Relaxed structures: Mo2ReSSe5

In Mo2ReSSe5, every Mo atom was replaced by Ti or W. Each began in the structure of Mo2ReSSe5, and the atoms and the lattice relaxed within its symmetry.

Ti2ReSSe5 (Cm), relaxed in rev-vdW-DF2 (VASP):
{"group": "Cm", "cell": {"a": 5.804, "b": 10.088, "c": 6.522, "beta": 106.62}, "sites": [["Re", "2a", 0.1735, 0.5, 0.0009], ["S", "2a", 0.0716, 0, 0.2392], ["Se", "2a", 0.4097, 0.5, 0.7324], ["Se", "4b", 0.0903, 0.3368, 0.2654], ["Se", "4b", 0.4179, 0.1636, 0.741], ["Ti", "4b", 0.164, 0.165, 0.0058]]}

W2ReSSe5 (Cm), relaxed in rev-vdW-DF2 (VASP):
{"group": "Cm", "cell": {"a": 5.637, "b": 9.766, "c": 6.766, "beta": 105.54}, "sites": [["Re", "2a", 0.1877, 0.5, 0.0035], ["S", "2a", 0.0792, 0, 0.2492], ["Se", "2a", 0.4116, 0.5, 0.7259], ["Se", "4b", 0.084, 0.3349, 0.2603], ["Se", "4b", 0.4188, 0.1645, 0.7463], ["W", "4b", 0.1574, 0.1587, 0.0026]]}

Ti2ReSSe5 (Cm), held on the lattice of Mo2ReSSe5, relaxed in r2SCAN+D3(BJ) (VASP):
{"group": "Cm", "cell": {"a": 5.676, "b": 9.798, "c": 6.68, "beta": 106.04}, "sites": [["Re", "2a", 0.3266, 0, 0.9999], ["S", "2a", 0.4284, 0.5, 0.7652], ["Se", "2a", 0.0888, 0, 0.2613], ["Se", "4b", 0.082, 0.336, 0.2543], ["Se", "4b", 0.411, 0.1632, 0.7396], ["Ti", "4b", 0.3356, 0.3342, 0.9945]]}

Ti2ReSSe5 (Cm), held on the lattice of Mo2ReSSe5, relaxed in rev-vdW-DF2 (VASP):
{"group": "Cm", "cell": {"a": 5.632, "b": 9.769, "c": 6.721, "beta": 105.87}, "sites": [["Re", "2a", 0.1721, 0.5, 0.0001], ["S", "2a", 0.0735, 0, 0.2361], ["Se", "2a", 0.4115, 0.5, 0.7365], ["Se", "4b", 0.0896, 0.3361, 0.2637], ["Se", "4b", 0.4158, 0.1647, 0.7427], ["Ti", "4b", 0.1655, 0.1657, 0.0058]]}
